Relaxed structures: PbSbAsO6

Biaxial strain was applied to PbSbAsO6 in the (0001) plane. Positive strain is tensile. The atoms and the rest of the lattice relaxed, so that the only stress is the imposed one.

PbSbAsO6 (P-31c), -2.4% biaxial strain in the (0001) plane, relaxed in PBEsol (VASP):
{"group": "P-31c", "cell": {"a": 5.016, "c": 11.085}, "sites": [["As", "2c", "1/3", "2/3", 0.25], ["O", "12i", 0.0202, 0.3858, 0.1518], ["Pb", "2b", 0, 0, 0], ["Sb", "2d", "1/3", "2/3", 0.75]]}

PbSbAsO6 (P-31c), -1.2% biaxial strain in the (0001) plane, relaxed in PBEsol (VASP):
{"group": "P-31c", "cell": {"a": 5.077, "c": 10.945}, "sites": [["As", "2c", "1/3", "2/3", 0.25], ["O", "12i", 0.0202, 0.3887, 0.151], ["Pb", "2b", 0, 0, 0], ["Sb", "2d", "1/3", "2/3", 0.75]]}

PbSbAsO6 (P-31c), +1.2% biaxial strain in the (0001) plane, relaxed in PBEsol (VASP):
{"group": "P-31c", "cell": {"a": 5.201, "c": 10.67}, "sites": [["As", "2c", "1/3", "2/3", 0.25], ["O", "12i", 0.0201, 0.3934, 0.1493], ["Pb", "2b", 0, 0, 0], ["Sb", "2d", "1/3", "2/3", 0.75]]}

PbSbAsO6 (P-31c), +2.4% biaxial strain in the (0001) plane, relaxed in PBEsol (VASP):
{"group": "P-31c", "cell": {"a": 5.263, "c": 10.537}, "sites": [["As", "2c", "1/3", "2/3", 0.25], ["O", "12i", 0.0201, 0.3951, 0.1485], ["Pb", "2b", 0, 0, 0], ["Sb", "2d", "1/3", "2/3", 0.75]]}

PbSbAsO6 (P-31c), +2.4% biaxial strain in the (0001) plane, other dimensions held, relaxed in PBEsol (VASP):
{"group": "P-31c", "cell": {"a": 5.263, "c": 10.807}, "sites": [["As", "2c", "1/3", "2/3", 0.25], ["O", "12i", 0.02, 0.3942, 0.1507], ["Pb", "2b", 0, 0, 0], ["Sb", "2d", "1/3", "2/3", 0.75]]}
